Relaxed structures: InAl11O17

Biaxial strain was applied to InAl11O17 in the (10-10) plane. Positive strain is tensile. Indices refer to the conventional cell of the ordered crystal (P63/mmc). The atoms and the rest of the lattice relaxed, so that the only stress is the imposed one.

InAl11O17 (P63/mmc), relaxed in r2SCAN:
{"group": "P6_3/mmc", "cell": {"a": 5.597, "c": 22.855}, "sites": [["Al", "2a", 0, 0, 0], ["Al", "4f", "1/3", "2/3", 0.0247], ["Al", "4f", "1/3", "2/3", 0.1752], ["Al", "12k", 0.1673, 0.3345, 0.6053], ["In", "2d", "1/3", "2/3", 0.75], ["O", "2c", "1/3", "2/3", 0.25], ["O", "4e", 0, 0, 0.1396], ["O", "4f", "1/3", "2/3", 0.5548], ["O", "12k", 0.0031, 0.5015, 0.6436], ["O", "12k", 0.157, 0.3139, 0.0491]]}

InAl11O17 (P63/mmc), relaxed in PBEsol:
{"group": "P6_3/mmc", "cell": {"a": 5.612, "c": 22.874}, "sites": [["Al", "2a", 0, 0, 0], ["Al", "4f", "1/3", "2/3", 0.0248], ["Al", "4f", "1/3", "2/3", 0.1752], ["Al", "12k", 0.1671, 0.3343, 0.6054], ["In", "2d", "1/3", "2/3", 0.75], ["O", "2c", "1/3", "2/3", 0.25], ["O", "4e", 0, 0, 0.1401], ["O", "4f", "1/3", "2/3", 0.5548], ["O", "12k", 0.0037, 0.5018, 0.6439], ["O", "12k", 0.1568, 0.3136, 0.0492]]}

InAl11O17 (P63/mmc), relaxed in r2SCAN+rVV10:
{"group": "P6_3/mmc", "cell": {"a": 5.588, "c": 22.801}, "sites": [["Al", "2a", 0, 0, 0], ["Al", "4f", "1/3", "2/3", 0.0248], ["Al", "4f", "1/3", "2/3", 0.1753], ["Al", "12k", 0.1672, 0.3344, 0.6054], ["In", "2d", "1/3", "2/3", 0.75], ["O", "2c", "1/3", "2/3", 0.25], ["O", "4e", 0, 0, 0.14], ["O", "4f", "1/3", "2/3", 0.5547], ["O", "12k", 0.0033, 0.5016, 0.6437], ["O", "12k", 0.1569, 0.3137, 0.0492]]}

InAl11O17 (P63/mmc), -1% biaxial strain in the (10-10) plane, relaxed in r2SCAN:
{"group": "Cmcm", "cell": {"a": 5.541, "b": 9.754, "c": 22.626}, "sites": [["Al", "4a", 0, 0, 0], ["Al", "8f", 0, 0.1645, 0.1056], ["Al", "8f", 0, 0.3331, 0.5251], ["Al", "8f", 0, 0.3366, 0.6752], ["Al", "16h", 0.2494, 0.4138, 0.1058], ["In", "4c", 0, 0.332, 0.25], ["O", "4c", 0, 0.3366, 0.75], ["O", "8f", 0, 0.0017, 0.6408], ["O", "8f", 0, 0.1572, 0.5493], ["O", "8f", 0, 0.3321, 0.0548], ["O", "8f", 0, 0.4958, 0.1444], ["O", "16h", 0.2356, 0.0776, 0.0495], ["O", "16h", 0.2478, 0.2488, 0.1439]]}

InAl11O17 (P63/mmc), -1% biaxial strain in the (10-10) plane, relaxed in PBEsol:
{"group": "Cmcm", "cell": {"a": 5.556, "b": 9.782, "c": 22.645}, "sites": [["Al", "4a", 0, 0, 0], ["Al", "8f", 0, 0.1645, 0.1056], ["Al", "8f", 0, 0.3331, 0.5252], ["Al", "8f", 0, 0.3366, 0.6751], ["Al", "16h", 0.2496, 0.414, 0.1059], ["In", "4c", 0, 0.3317, 0.25], ["O", "4c", 0, 0.3364, 0.75], ["O", "8f", 0, 0.0016, 0.6412], ["O", "8f", 0, 0.1571, 0.5494], ["O", "8f", 0, 0.332, 0.0548], ["O", "8f", 0, 0.4955, 0.1446], ["O", "16h", 0.2355, 0.0775, 0.0496], ["O", "16h", 0.2473, 0.2491, 0.1442]]}

InAl11O17 (P63/mmc), -1% biaxial strain in the (10-10) plane, relaxed in r2SCAN+rVV10:
{"group": "Cmcm", "cell": {"a": 5.532, "b": 9.738, "c": 22.573}, "sites": [["Al", "4a", 0, 0, 0], ["Al", "8f", 0, 0.1645, 0.1057], ["Al", "8f", 0, 0.3331, 0.5251], ["Al", "8f", 0, 0.3366, 0.6752], ["Al", "16h", 0.2495, 0.4139, 0.1059], ["In", "4c", 0, 0.3321, 0.25], ["O", "4c", 0, 0.3367, 0.75], ["O", "8f", 0, 0.0016, 0.6412], ["O", "8f", 0, 0.1571, 0.5494], ["O", "8f", 0, 0.332, 0.0547], ["O", "8f", 0, 0.4957, 0.1445], ["O", "16h", 0.2355, 0.0775, 0.0496], ["O", "16h", 0.2476, 0.2489, 0.144]]}

InAl11O17 (P63/mmc), +1% biaxial strain in the (10-10) plane, relaxed in r2SCAN:
{"group": "Cmcm", "cell": {"a": 5.653, "b": 9.638, "c": 23.083}, "sites": [["Al", "4a", 0, 0, 0], ["Al", "8f", 0, 0.17, 0.1051], ["Al", "8f", 0, 0.3302, 0.6752], ["Al", "8f", 0, 0.3335, 0.5244], ["Al", "16h", 0.2488, 0.4189, 0.1048], ["In", "4c", 0, 0.3347, 0.25], ["O", "4c", 0, 0.3302, 0.75], ["O", "8f", 0, 0.0016, 0.1385], ["O", "8f", 0, 0.1567, 0.5489], ["O", "8f", 0, 0.3346, 0.0548], ["O", "8f", 0, 0.4989, 0.643], ["O", "16h", 0.2354, 0.0793, 0.0487], ["O", "16h", 0.2477, 0.2527, 0.1434]]}

InAl11O17 (P63/mmc), +1% biaxial strain in the (10-10) plane, relaxed in PBEsol:
{"group": "Cmcm", "cell": {"a": 5.668, "b": 9.662, "c": 23.103}, "sites": [["Al", "4a", 0, 0, 0], ["Al", "8f", 0, 0.1698, 0.1052], ["Al", "8f", 0, 0.3302, 0.6752], ["Al", "8f", 0, 0.3336, 0.5245], ["Al", "16h", 0.249, 0.4189, 0.1049], ["In", "4c", 0, 0.3351, 0.25], ["O", "4c", 0, 0.3304, 0.75], ["O", "8f", 0, 0.0015, 0.139], ["O", "8f", 0, 0.1565, 0.549], ["O", "8f", 0, 0.3346, 0.0549], ["O", "8f", 0, 0.4992, 0.6432], ["O", "16h", 0.2351, 0.0793, 0.0488], ["O", "16h", 0.2472, 0.2528, 0.1436]]}

InAl11O17 (P63/mmc), +1% biaxial strain in the (10-10) plane, relaxed in r2SCAN+rVV10:
{"group": "Cmcm", "cell": {"a": 5.644, "b": 9.622, "c": 23.029}, "sites": [["Al", "4a", 0, 0, 0], ["Al", "8f", 0, 0.1699, 0.1052], ["Al", "8f", 0, 0.3302, 0.6753], ["Al", "8f", 0, 0.3335, 0.5245], ["Al", "16h", 0.2489, 0.4189, 0.1049], ["In", "4c", 0, 0.3346, 0.25], ["O", "4c", 0, 0.3302, 0.75], ["O", "8f", 0, 0.0016, 0.1389], ["O", "8f", 0, 0.1566, 0.549], ["O", "8f", 0, 0.3346, 0.0548], ["O", "8f", 0, 0.499, 0.643], ["O", "16h", 0.2352, 0.0793, 0.0488], ["O", "16h", 0.2475, 0.2527, 0.1435]]}

InAl11O17 (P63/mmc), +2% biaxial strain in the (10-10) plane, relaxed in r2SCAN:
{"group": "Cmcm", "cell": {"a": 5.709, "b": 9.584, "c": 23.312}, "sites": [["Al", "4a", 0, 0, 0], ["Al", "8f", 0, 0.1728, 0.105], ["Al", "8f", 0, 0.3271, 0.6752], ["Al", "8f", 0, 0.3337, 0.5241], ["Al", "16h", 0.2485, 0.4214, 0.1043], ["In", "4c", 0, 0.3365, 0.25], ["O", "4c", 0, 0.3274, 0.75], ["O", "8f", 0, 0.0032, 0.1374], ["O", "8f", 0, 0.1564, 0.5486], ["O", "8f", 0, 0.3357, 0.0549], ["O", "8f", 0, 0.4963, 0.6423], ["O", "16h", 0.2356, 0.08, 0.0484], ["O", "16h", 0.2477, 0.2547, 0.1431]]}

InAl11O17 (P63/mmc), +2% biaxial strain in the (10-10) plane, relaxed in PBEsol:
{"group": "Cmcm", "cell": {"a": 5.724, "b": 9.606, "c": 23.332}, "sites": [["Al", "4a", 0, 0, 0], ["Al", "8f", 0, 0.1725, 0.105], ["Al", "8f", 0, 0.3272, 0.6752], ["Al", "8f", 0, 0.3338, 0.5242], ["Al", "16h", 0.2488, 0.4213, 0.1043], ["In", "4c", 0, 0.3368, 0.25], ["O", "4c", 0, 0.3278, 0.75], ["O", "8f", 0, 0.003, 0.1379], ["O", "8f", 0, 0.1563, 0.5488], ["O", "8f", 0, 0.3359, 0.0549], ["O", "8f", 0, 0.4966, 0.6424], ["O", "16h", 0.2351, 0.0801, 0.0485], ["O", "16h", 0.2472, 0.2547, 0.1433]]}

InAl11O17 (P63/mmc), +2% biaxial strain in the (10-10) plane, relaxed in r2SCAN+rVV10:
{"group": "Cmcm", "cell": {"a": 5.7, "b": 9.568, "c": 23.257}, "sites": [["Al", "4a", 0, 0, 0], ["Al", "8f", 0, 0.1726, 0.105], ["Al", "8f", 0, 0.3271, 0.6752], ["Al", "8f", 0, 0.3337, 0.5241], ["Al", "16h", 0.2486, 0.4213, 0.1044], ["In", "4c", 0, 0.3362, 0.25], ["O", "4c", 0, 0.3274, 0.75], ["O", "8f", 0, 0.0031, 0.1378], ["O", "8f", 0, 0.1563, 0.5488], ["O", "8f", 0, 0.3358, 0.0548], ["O", "8f", 0, 0.4965, 0.6424], ["O", "16h", 0.2353, 0.08, 0.0485], ["O", "16h", 0.2476, 0.2546, 0.1432]]}

InAl11O17 (P63/mmc), +2% biaxial strain in the (10-10) plane, other dimensions held, relaxed in r2SCAN:
{"group": "Cmcm", "cell": {"a": 5.709, "b": 9.695, "c": 23.312}, "sites": [["Al", "4a", 0, 0, 0], ["Al", "8f", 0, 0.1711, 0.1048], ["Al", "8f", 0, 0.3292, 0.675], ["Al", "8f", 0, 0.3335, 0.5242], ["Al", "16h", 0.2485, 0.4197, 0.1043], ["In", "4c", 0, 0.3358, 0.25], ["O", "4c", 0, 0.3295, 0.75], ["O", "8f", 0, 0.0023, 0.137], ["O", "8f", 0, 0.1567, 0.5484], ["O", "8f", 0, 0.3348, 0.0549], ["O", "8f", 0, 0.4978, 0.6424], ["O", "16h", 0.236, 0.0794, 0.0484], ["O", "16h", 0.2482, 0.2533, 0.1428]]}

InAl11O17 (P63/mmc), +2% biaxial strain in the (10-10) plane, other dimensions held, relaxed in PBEsol:
{"group": "Cmcm", "cell": {"a": 5.724, "b": 9.72, "c": 23.332}, "sites": [["Al", "4a", 0, 0, 0], ["Al", "8f", 0, 0.1708, 0.1048], ["Al", "8f", 0, 0.3293, 0.675], ["Al", "8f", 0, 0.3336, 0.5243], ["Al", "16h", 0.2487, 0.4196, 0.1044], ["In", "4c", 0, 0.3363, 0.25], ["O", "4c", 0, 0.3298, 0.75], ["O", "8f", 0, 0.0021, 0.1374], ["O", "8f", 0, 0.1566, 0.5486], ["O", "8f", 0, 0.3349, 0.055], ["O", "8f", 0, 0.4981, 0.6425], ["O", "16h", 0.2356, 0.0794, 0.0485], ["O", "16h", 0.2478, 0.2533, 0.1431]]}

InAl11O17 (P63/mmc), +2% biaxial strain in the (10-10) plane, other dimensions held, relaxed in r2SCAN+rVV10:
{"group": "Cmcm", "cell": {"a": 5.7, "b": 9.679, "c": 23.257}, "sites": [["Al", "4a", 0, 0, 0], ["Al", "8f", 0, 0.1709, 0.1048], ["Al", "8f", 0, 0.3293, 0.675], ["Al", "8f", 0, 0.3335, 0.5243], ["Al", "16h", 0.2486, 0.4196, 0.1044], ["In", "4c", 0, 0.3355, 0.25], ["O", "4c", 0, 0.3295, 0.75], ["O", "8f", 0, 0.0022, 0.1374], ["O", "8f", 0, 0.1567, 0.5486], ["O", "8f", 0, 0.3348, 0.0549], ["O", "8f", 0, 0.4979, 0.6424], ["O", "16h", 0.2357, 0.0794, 0.0484], ["O", "16h", 0.2481, 0.2533, 0.1429]]}
